Relaxed structures: Sc2Pd2Pb

Biaxial strain was applied to Sc2Pd2Pb in the (110) plane. Positive strain is tensile. Indices refer to the conventional cell of the ordered crystal (P4/mbm). The atoms and the rest of the lattice relaxed, so that the only stress is the imposed one.

Sc2Pd2Pb (P4/mbm), relaxed in HSE03:
{"group": "P4/mbm", "cell": {"a": 7.671, "c": 3.326}, "sites": [["Pb", "2a", 0, 0, 0], ["Pd", "4g", 0.1281, 0.6281, 0], ["Sc", "4h", 0.1656, 0.3344, 0.5]]}

Sc2Pd2Pb (P4/mbm), -3% biaxial strain in the (110) plane, relaxed in r2SCAN:
{"group": "Cmmm", "cell": {"a": 10.504, "b": 11.173, "c": 3.221}, "sites": [["Pb", "4e", 0.25, 0.25, 0], ["Pd", "4g", 0.1278, 0, 0], ["Pd", "4i", 0, 0.3733, 0], ["Sc", "4h", 0.1673, 0.5, 0.5], ["Sc", "4j", 0, 0.1676, 0.5]]}

Sc2Pd2Pb (P4/mbm), -3% biaxial strain in the (110) plane, relaxed in PBEsol:
{"group": "Cmmm", "cell": {"a": 10.423, "b": 11.081, "c": 3.191}, "sites": [["Pb", "4e", 0.25, 0.25, 0], ["Pd", "4g", 0.1278, 0, 0], ["Pd", "4i", 0, 0.3732, 0], ["Sc", "4h", 0.1673, 0.5, 0.5], ["Sc", "4j", 0, 0.1678, 0.5]]}

Sc2Pd2Pb (P4/mbm), -3% biaxial strain in the (110) plane, relaxed in HSE06:
{"group": "Cmmm", "cell": {"a": 10.518, "b": 11.168, "c": 3.22}, "sites": [["Pb", "4e", 0.25, 0.25, 0], ["Pd", "4g", 0.1282, 0, 0], ["Pd", "4i", 0, 0.3729, 0], ["Sc", "4h", 0.1668, 0.5, 0.5], ["Sc", "4j", 0, 0.1668, 0.5]]}

Sc2Pd2Pb (P4/mbm), -1.5% biaxial strain in the (110) plane, relaxed in r2SCAN:
{"group": "Cmmm", "cell": {"a": 10.666, "b": 10.997, "c": 3.27}, "sites": [["Pb", "4e", 0.25, 0.25, 0], ["Pd", "4g", 0.1277, 0, 0], ["Pd", "4i", 0, 0.373, 0], ["Sc", "4h", 0.1671, 0.5, 0.5], ["Sc", "4j", 0, 0.1672, 0.5]]}

Sc2Pd2Pb (P4/mbm), -1.5% biaxial strain in the (110) plane, relaxed in PBEsol:
{"group": "Cmmm", "cell": {"a": 10.584, "b": 10.909, "c": 3.241}, "sites": [["Pb", "4e", 0.25, 0.25, 0], ["Pd", "4g", 0.1277, 0, 0], ["Pd", "4i", 0, 0.3729, 0], ["Sc", "4h", 0.1671, 0.5, 0.5], ["Sc", "4j", 0, 0.1672, 0.5]]}

Sc2Pd2Pb (P4/mbm), -1.5% biaxial strain in the (110) plane, relaxed in HSE06:
{"group": "Cmmm", "cell": {"a": 10.681, "b": 11.003, "c": 3.27}, "sites": [["Pb", "4e", 0.25, 0.25, 0], ["Pd", "4g", 0.1281, 0, 0], ["Pd", "4i", 0, 0.3726, 0], ["Sc", "4h", 0.1664, 0.5, 0.5], ["Sc", "4j", 0, 0.1662, 0.5]]}

Sc2Pd2Pb (P4/mbm), +1.5% biaxial strain in the (110) plane, relaxed in r2SCAN:
{"group": "Cmmm", "cell": {"a": 10.668, "b": 10.991, "c": 3.37}, "sites": [["Pb", "4e", 0.25, 0.25, 0], ["Pd", "4g", 0.1283, 0.5, 0], ["Pd", "4i", 0, 0.1273, 0], ["Sc", "4h", 0.1659, 0, 0.5], ["Sc", "4j", 0, 0.3342, 0.5]]}

Sc2Pd2Pb (P4/mbm), +1.5% biaxial strain in the (110) plane, relaxed in PBEsol:
{"group": "Cmmm", "cell": {"a": 10.59, "b": 10.906, "c": 3.34}, "sites": [["Pb", "4e", 0.25, 0.25, 0], ["Pd", "4g", 0.1282, 0.5, 0], ["Pd", "4i", 0, 0.1273, 0], ["Sc", "4h", 0.1661, 0, 0.5], ["Sc", "4j", 0, 0.334, 0.5]]}

Sc2Pd2Pb (P4/mbm), +1.5% biaxial strain in the (110) plane, relaxed in HSE06:
{"group": "Cmmm", "cell": {"a": 10.69, "b": 11.006, "c": 3.37}, "sites": [["Pb", "4e", 0.25, 0.25, 0], ["Pd", "4g", 0.1286, 0.5, 0], ["Pd", "4i", 0, 0.1278, 0], ["Sc", "4h", 0.1651, 0, 0.5], ["Sc", "4j", 0, 0.335, 0.5]]}

Sc2Pd2Pb (P4/mbm), +3% biaxial strain in the (110) plane, relaxed in r2SCAN:
{"group": "Cmmm", "cell": {"a": 10.506, "b": 11.153, "c": 3.42}, "sites": [["Pb", "4e", 0.25, 0.25, 0], ["Pd", "4g", 0.1292, 0.5, 0], ["Pd", "4i", 0, 0.1269, 0], ["Sc", "4h", 0.1657, 0, 0.5], ["Sc", "4j", 0, 0.3349, 0.5]]}

Sc2Pd2Pb (P4/mbm), +3% biaxial strain in the (110) plane, relaxed in PBEsol:
{"group": "Cmmm", "cell": {"a": 10.438, "b": 11.068, "c": 3.389}, "sites": [["Pb", "4e", 0.25, 0.25, 0], ["Pd", "4g", 0.1291, 0.5, 0], ["Pd", "4i", 0, 0.1269, 0], ["Sc", "4h", 0.1658, 0, 0.5], ["Sc", "4j", 0, 0.3347, 0.5]]}

Sc2Pd2Pb (P4/mbm), +3% biaxial strain in the (110) plane, relaxed in HSE06:
{"group": "Cmmm", "cell": {"a": 10.521, "b": 11.168, "c": 3.42}, "sites": [["Pb", "4e", 0.25, 0.25, 0], ["Pd", "4g", 0.1295, 0.5, 0], ["Pd", "4i", 0, 0.1274, 0], ["Sc", "4h", 0.165, 0, 0.5], ["Sc", "4j", 0, 0.3358, 0.5]]}

Sc2Pd2Pb (P4/mbm), +3% biaxial strain in the (110) plane, relaxed in HSE03:
{"group": "Cmmm", "cell": {"a": 10.524, "b": 11.174, "c": 3.425}, "sites": [["Pb", "4e", 0.25, 0.25, 0], ["Pd", "4g", 0.1296, 0.5, 0], ["Pd", "4i", 0, 0.1274, 0], ["Sc", "4h", 0.165, 0, 0.5], ["Sc", "4j", 0, 0.3358, 0.5]]}

Sc2Pd2Pb (P4/mbm), +3% biaxial strain in the (110) plane, other dimensions held, relaxed in r2SCAN:
{"group": "Cmmm", "cell": {"a": 10.828, "b": 11.153, "c": 3.42}, "sites": [["Pb", "4e", 0.25, 0.25, 0], ["Pd", "4g", 0.1278, 0.5, 0], ["Pd", "4i", 0, 0.1267, 0], ["Sc", "4h", 0.1646, 0, 0.5], ["Sc", "4j", 0, 0.3358, 0.5]]}

Sc2Pd2Pb (P4/mbm), +3% biaxial strain in the (110) plane, other dimensions held, relaxed in PBEsol:
{"group": "Cmmm", "cell": {"a": 10.745, "b": 11.068, "c": 3.389}, "sites": [["Pb", "4e", 0.25, 0.25, 0], ["Pd", "4g", 0.1278, 0.5, 0], ["Pd", "4i", 0, 0.1268, 0], ["Sc", "4h", 0.1648, 0, 0.5], ["Sc", "4j", 0, 0.3355, 0.5]]}

Sc2Pd2Pb (P4/mbm), +3% biaxial strain in the (110) plane, other dimensions held, relaxed in HSE06:
{"group": "Cmmm", "cell": {"a": 10.843, "b": 11.168, "c": 3.42}, "sites": [["Pb", "4e", 0.25, 0.25, 0], ["Pd", "4g", 0.1282, 0.5, 0], ["Pd", "4i", 0, 0.1271, 0], ["Sc", "4h", 0.1637, 0, 0.5], ["Sc", "4j", 0, 0.3367, 0.5]]}
